Relaxed structures: Ti2TaMo3

In Ti2TaMo3, every Ti atom was replaced by Nb, Hf or W. Each began in the structure of Ti2TaMo3, and the atoms and the lattice relaxed within its symmetry.

Ti2TaMo3 (P4mm), relaxed in LDA (Quantum ESPRESSO):
{"group": "P4mm", "cell": {"a": 3.117, "c": 9.493}, "sites": [["Mo", "1a", 0, 0, 0.3307], ["Mo", "1a", 0, 0, 0.9944], ["Mo", "1b", 0.5, 0.5, 0.8411], ["Ta", "1b", 0.5, 0.5, 0.4919], ["Ti", "1a", 0, 0, 0.6749], ["Ti", "1b", 0.5, 0.5, 0.1671]]}

Ti2TaMo3 (P4mm), relaxed in TM (VASP):
{"group": "P4mm", "cell": {"a": 3.168, "c": 9.63}, "sites": [["Mo", "1a", 0, 0, 0.3319], ["Mo", "1a", 0, 0, 0.9936], ["Mo", "1b", 0.5, 0.5, 0.8419], ["Ta", "1b", 0.5, 0.5, 0.4902], ["Ti", "1a", 0, 0, 0.6753], ["Ti", "1b", 0.5, 0.5, 0.1672]]}

Ti2TaMo3 (P4mm), relaxed in HSEsol (our DFT code):
{"group": "P4mm", "cell": {"a": 3.133, "c": 9.614}, "sites": [["Mo", "1a", 0, 0, 0.3311], ["Mo", "1a", 0, 0, 0.9919], ["Mo", "1b", 0.5, 0.5, 0.8437], ["Ta", "1b", 0.5, 0.5, 0.4873], ["Ti", "1a", 0, 0, 0.6774], ["Ti", "1b", 0.5, 0.5, 0.1686]]}

Ti2TaMo3 (P4mm), relaxed in HSE06 (our DFT code):
{"group": "P4mm", "cell": {"a": 3.158, "c": 9.684}, "sites": [["Mo", "1a", 0, 0, 0.3314], ["Mo", "1a", 0, 0, 0.9917], ["Mo", "1b", 0.5, 0.5, 0.844], ["Ta", "1b", 0.5, 0.5, 0.4866], ["Ti", "1a", 0, 0, 0.6777], ["Ti", "1b", 0.5, 0.5, 0.1686]]}

Nb2TaMo3 (P4mm), relaxed in r2SCAN (our DFT code):
{"group": "P4mm", "cell": {"a": 3.209, "c": 9.722}, "sites": [["Mo", "1a", 0, 0, 0.3309], ["Mo", "1a", 0, 0, 0.9958], ["Mo", "1b", 0.5, 0.5, 0.84], ["Nb", "1a", 0, 0, 0.6728], ["Nb", "1b", 0.5, 0.5, 0.1666], ["Ta", "1b", 0.5, 0.5, 0.494]]}

Nb2TaMo3 (P4mm), relaxed in TM (VASP):
{"group": "P4mm", "cell": {"a": 3.204, "c": 9.697}, "sites": [["Mo", "1a", 0, 0, 0.3309], ["Mo", "1a", 0, 0, 0.9962], ["Mo", "1b", 0.5, 0.5, 0.8395], ["Nb", "1a", 0, 0, 0.6725], ["Nb", "1b", 0.5, 0.5, 0.1663], ["Ta", "1b", 0.5, 0.5, 0.4946]]}

Nb2TaMo3 (P4mm), relaxed in HSEsol (our DFT code):
{"group": "P4mm", "cell": {"a": 3.173, "c": 9.655}, "sites": [["Mo", "1a", 0, 0, 0.3302], ["Mo", "1a", 0, 0, 0.995], ["Mo", "1b", 0.5, 0.5, 0.8409], ["Nb", "1a", 0, 0, 0.6739], ["Nb", "1b", 0.5, 0.5, 0.1672], ["Ta", "1b", 0.5, 0.5, 0.4928]]}

Nb2TaMo3 (P4mm), relaxed in HSE06 (our DFT code):
{"group": "P4mm", "cell": {"a": 3.193, "c": 9.725}, "sites": [["Mo", "1a", 0, 0, 0.33], ["Mo", "1a", 0, 0, 0.9948], ["Mo", "1b", 0.5, 0.5, 0.8412], ["Nb", "1a", 0, 0, 0.6742], ["Nb", "1b", 0.5, 0.5, 0.1672], ["Ta", "1b", 0.5, 0.5, 0.4926]]}

Hf2TaMo3 (P4mm), relaxed in r2SCAN (our DFT code):
{"group": "P4mm", "cell": {"a": 3.251, "c": 10.107}, "sites": [["Hf", "1a", 0, 0, 0.674], ["Hf", "1b", 0.5, 0.5, 0.1672], ["Mo", "1a", 0, 0, 0.3405], ["Mo", "1a", 0, 0, 0.9885], ["Mo", "1b", 0.5, 0.5, 0.8491], ["Ta", "1b", 0.5, 0.5, 0.4807]]}

Hf2TaMo3 (P4mm), relaxed in TM (VASP):
{"group": "P4mm", "cell": {"a": 3.24, "c": 10.057}, "sites": [["Hf", "1a", 0, 0, 0.6738], ["Hf", "1b", 0.5, 0.5, 0.1669], ["Mo", "1a", 0, 0, 0.3394], ["Mo", "1a", 0, 0, 0.9894], ["Mo", "1b", 0.5, 0.5, 0.8482], ["Ta", "1b", 0.5, 0.5, 0.4824]]}

Hf2TaMo3 (P4mm), relaxed in HSEsol (our DFT code):
{"group": "P4mm", "cell": {"a": 3.218, "c": 10.069}, "sites": [["Hf", "1a", 0, 0, 0.6747], ["Hf", "1b", 0.5, 0.5, 0.1678], ["Mo", "1a", 0, 0, 0.3402], ["Mo", "1a", 0, 0, 0.9878], ["Mo", "1b", 0.5, 0.5, 0.8504], ["Ta", "1b", 0.5, 0.5, 0.4791]]}

Hf2TaMo3 (P4mm), relaxed in HSE06 (our DFT code):
{"group": "P4mm", "cell": {"a": 3.243, "c": 10.15}, "sites": [["Hf", "1a", 0, 0, 0.6751], ["Hf", "1b", 0.5, 0.5, 0.1676], ["Mo", "1a", 0, 0, 0.3407], ["Mo", "1a", 0, 0, 0.9875], ["Mo", "1b", 0.5, 0.5, 0.8506], ["Ta", "1b", 0.5, 0.5, 0.4784]]}

W2TaMo3 (P4mm), relaxed in LDA (Quantum ESPRESSO):
{"group": "P4mm", "cell": {"a": 3.136, "c": 9.437}, "sites": [["Mo", "1a", 0, 0, 0.3288], ["Mo", "1a", 0, 0, 0.9998], ["Mo", "1b", 0.5, 0.5, 0.8352], ["Ta", "1b", 0.5, 0.5, 0.4991], ["W", "1a", 0, 0, 0.6718], ["W", "1b", 0.5, 0.5, 0.1652]]}

W2TaMo3 (P4mm), relaxed in r2SCAN (our DFT code):
{"group": "P4mm", "cell": {"a": 3.175, "c": 9.558}, "sites": [["Mo", "1a", 0, 0, 0.3282], ["Mo", "1a", 0, 0, 0.9999], ["Mo", "1b", 0.5, 0.5, 0.8351], ["Ta", "1b", 0.5, 0.5, 0.4991], ["W", "1a", 0, 0, 0.6723], ["W", "1b", 0.5, 0.5, 0.1654]]}

W2TaMo3 (P4mm), relaxed in TM (VASP):
{"group": "P4mm", "cell": {"a": 3.172, "c": 9.549}, "sites": [["Mo", "1a", 0, 0, 0.3284], ["Mo", "1a", 0, 0, 0.9998], ["Mo", "1b", 0.5, 0.5, 0.8353], ["Ta", "1b", 0.5, 0.5, 0.4991], ["W", "1a", 0, 0, 0.672], ["W", "1b", 0.5, 0.5, 0.1654]]}

W2TaMo3 (P4mm), relaxed in HSEsol (our DFT code):
{"group": "P4mm", "cell": {"a": 3.144, "c": 9.493}, "sites": [["Mo", "1a", 0, 0, 0.3278], ["Mo", "1a", 0, 0, 0.9995], ["Mo", "1b", 0.5, 0.5, 0.8358], ["Ta", "1b", 0.5, 0.5, 0.4988], ["W", "1a", 0, 0, 0.6729], ["W", "1b", 0.5, 0.5, 0.1653]]}

W2TaMo3 (P4mm), relaxed in HSE06 (our DFT code):
{"group": "P4mm", "cell": {"a": 3.163, "c": 9.548}, "sites": [["Mo", "1a", 0, 0, 0.3276], ["Mo", "1a", 0, 0, 0.9995], ["Mo", "1b", 0.5, 0.5, 0.8359], ["Ta", "1b", 0.5, 0.5, 0.4988], ["W", "1a", 0, 0, 0.673], ["W", "1b", 0.5, 0.5, 0.1653]]}

W2TaMo3 (P4mm), held on the lattice of Ti2TaMo3, relaxed in PBEsol (our DFT code):
{"group": "P4mm", "cell": {"a": 3.144, "c": 9.577}, "sites": [["Mo", "1a", 0, 0, 0.3282], ["Mo", "1a", 0, 0, 0.9999], ["Mo", "1b", 0.5, 0.5, 0.8354], ["Ta", "1b", 0.5, 0.5, 0.4991], ["W", "1a", 0, 0, 0.6723], ["W", "1b", 0.5, 0.5, 0.1651]]}

W2TaMo3 (P4mm), held on the lattice of Ti2TaMo3, relaxed in r2SCAN (our DFT code):
{"group": "P4mm", "cell": {"a": 3.174, "c": 9.647}, "sites": [["Mo", "1a", 0, 0, 0.3279], ["Mo", "1a", 0, 0, 0], ["Mo", "1b", 0.5, 0.5, 0.8352], ["Ta", "1b", 0.5, 0.5, 0.4992], ["W", "1a", 0, 0, 0.6725], ["W", "1b", 0.5, 0.5, 0.1652]]}

W2TaMo3 (P4mm), held on the lattice of Ti2TaMo3, relaxed in TM (VASP):
{"group": "P4mm", "cell": {"a": 3.169, "c": 9.63}, "sites": [["Mo", "1a", 0, 0, 0.3282], ["Mo", "1a", 0, 0, 0.9999], ["Mo", "1b", 0.5, 0.5, 0.8354], ["Ta", "1b", 0.5, 0.5, 0.4992], ["W", "1a", 0, 0, 0.6722], ["W", "1b", 0.5, 0.5, 0.1652]]}

W2TaMo3 (P4mm), held on the lattice of Ti2TaMo3, relaxed in HSEsol (our DFT code):
{"group": "P4mm", "cell": {"a": 3.133, "c": 9.614}, "sites": [["Mo", "1a", 0, 0, 0.3273], ["Mo", "1a", 0, 0, 0.9996], ["Mo", "1b", 0.5, 0.5, 0.836], ["Ta", "1b", 0.5, 0.5, 0.4988], ["W", "1a", 0, 0, 0.6732], ["W", "1b", 0.5, 0.5, 0.1651]]}

W2TaMo3 (P4mm), held on the lattice of Ti2TaMo3, relaxed in HSE06 (our DFT code):
{"group": "P4mm", "cell": {"a": 3.158, "c": 9.683}, "sites": [["Mo", "1a", 0, 0, 0.3271], ["Mo", "1a", 0, 0, 0.9996], ["Mo", "1b", 0.5, 0.5, 0.836], ["Ta", "1b", 0.5, 0.5, 0.4988], ["W", "1a", 0, 0, 0.6734], ["W", "1b", 0.5, 0.5, 0.165]]}
